Trigonal InNbN2S from first principles

The starting structure is that of Zr2N2S (P-3m1), with Zr replaced by equal parts of In and Nb in one ordered arrangement.

Method
We optimised the atoms and lattice with plane-wave PBE in VASP, keeping the symmetry. For comparison we relaxed it with the machine-learned potential MACE-MPA-0 and PBEsol (GPAW).

Computing times, on virtual CPUs of a shared server
Method | k-points | One run
PBE (VASP) | 8×8×4 | not given
PBEsol (GPAW) | 8×8×4 | 92 s on 2 CPUs
r2SCAN (GPAW) | 8×8×4 | 3.7 min on 2 CPUs
MACE-MPA-0 | n/a | under 1 s on 1 CPU
One run is the wall time to compute the 5-atom cell from scratch, at fixed geometry with those k-points, plus any analysis of its bands, orbitals and charges, which differs between methods.

The formation energy's elemental references include the S8 molecule.

Structure
The crystal is trigonal (P3m1). Its primitive cell in POSCAR format:
InNbN2S
1.0
3.5114 0 0
-1.7557 3.0409 0
0 0 6.7852
N S Nb In
2 1 1 1
Direct
0.3333 0.6667 0.3266
0.6667 0.3333 0.6077
0 0 0.0193
0.6667 0.3333 0.3055
0.3333 0.6667 0.741

Nb has 4 N at 2.03 to 2.05 and 3 S at 2.81 Å; In has 4 N at 2.22 to 2.81 and 3 S at 2.77 Å.

Properties
Formation energy (eV/atom): PBE gives −0.458, MACE-MPA-0 gives −0.421, PBEsol gives −0.578
Volume per atom (Å³): PBE gives 14.49, MACE-MPA-0 gives 14.62, PBEsol gives 13.93
Bulk modulus (GPa): PBE gives 149, MACE-MPA-0 gives 141
Highest TO phonon at Γ (cm⁻¹): PBE gives 580, MACE-MPA-0 gives 514

It has no band gap in PBE.

Stability
At 0 K, PBE finds no imaginary vibration at the zone centre.